Relaxed structures: Sn2GeSiO8

A uniaxial stress strained Sn2GeSiO8 along [001]. Positive strain is tensile. Indices refer to the conventional cell of the ordered crystal (Cmm2). On the tetragonal axes of the simpler crystal in which Si and Ge aren't told apart, [001] is of the type <001>. The atoms and the rest of the lattice relaxed, so that the only stress is the imposed one.

Sn2GeSiO8 (Cmm2), -1.5% uniaxial strain along [001], relaxed in PBEsol (VASP):
{"group": "Cmm2", "cell": {"a": 6.439, "b": 6.459, "c": 5.937}, "sites": [["Ge", "2b", 0, 0.5, 0.261], ["O", "4d", 0.182, 0, 0.721], ["O", "4d", 0.1949, 0, 0.2773], ["O", "4e", 0, 0.2905, 0.4845], ["O", "4e", 0, 0.3139, 0.0173], ["Si", "2a", 0, 0, 0.4931], ["Sn", "2a", 0, 0, 0.0055], ["Sn", "2b", 0, 0.5, 0.7402]]}

Sn2GeSiO8 (Cmm2), -3% uniaxial strain along [001], relaxed in PBEsol (VASP):
{"group": "Cmm2", "cell": {"a": 6.472, "b": 6.497, "c": 5.847}, "sites": [["Ge", "2b", 0, 0.5, 0.2606], ["O", "4d", 0.1823, 0, 0.7208], ["O", "4d", 0.1948, 0, 0.2775], ["O", "4e", 0, 0.2908, 0.4843], ["O", "4e", 0, 0.3135, 0.0175], ["Si", "2a", 0, 0, 0.4933], ["Sn", "2a", 0, 0, 0.0052], ["Sn", "2b", 0, 0.5, 0.7405]]}

Sn2GeSiO8 (Cmm2), -4.5% uniaxial strain along [001], relaxed in PBEsol (VASP):
{"group": "Cmm2", "cell": {"a": 6.505, "b": 6.536, "c": 5.756}, "sites": [["Ge", "2b", 0, 0.5, 0.2601], ["O", "4d", 0.1826, 0, 0.7207], ["O", "4d", 0.1947, 0, 0.2777], ["O", "4e", 0, 0.291, 0.4842], ["O", "4e", 0, 0.3129, 0.0177], ["Si", "2a", 0, 0, 0.4936], ["Sn", "2a", 0, 0, 0.005], ["Sn", "2b", 0, 0.5, 0.7409]]}

Sn2GeSiO8 (Cmm2), -4.5% uniaxial strain along [001], other dimensions held, relaxed in PBEsol (VASP):
{"group": "Cmm2", "cell": {"a": 6.407, "b": 6.422, "c": 5.756}, "sites": [["Ge", "2b", 0, 0.5, 0.2606], ["O", "4d", 0.1835, 0, 0.7209], ["O", "4d", 0.1969, 0, 0.2774], ["O", "4e", 0, 0.2886, 0.4842], ["O", "4e", 0, 0.3125, 0.0177], ["Si", "2a", 0, 0, 0.4933], ["Sn", "2a", 0, 0, 0.0052], ["Sn", "2b", 0, 0.5, 0.7405]]}
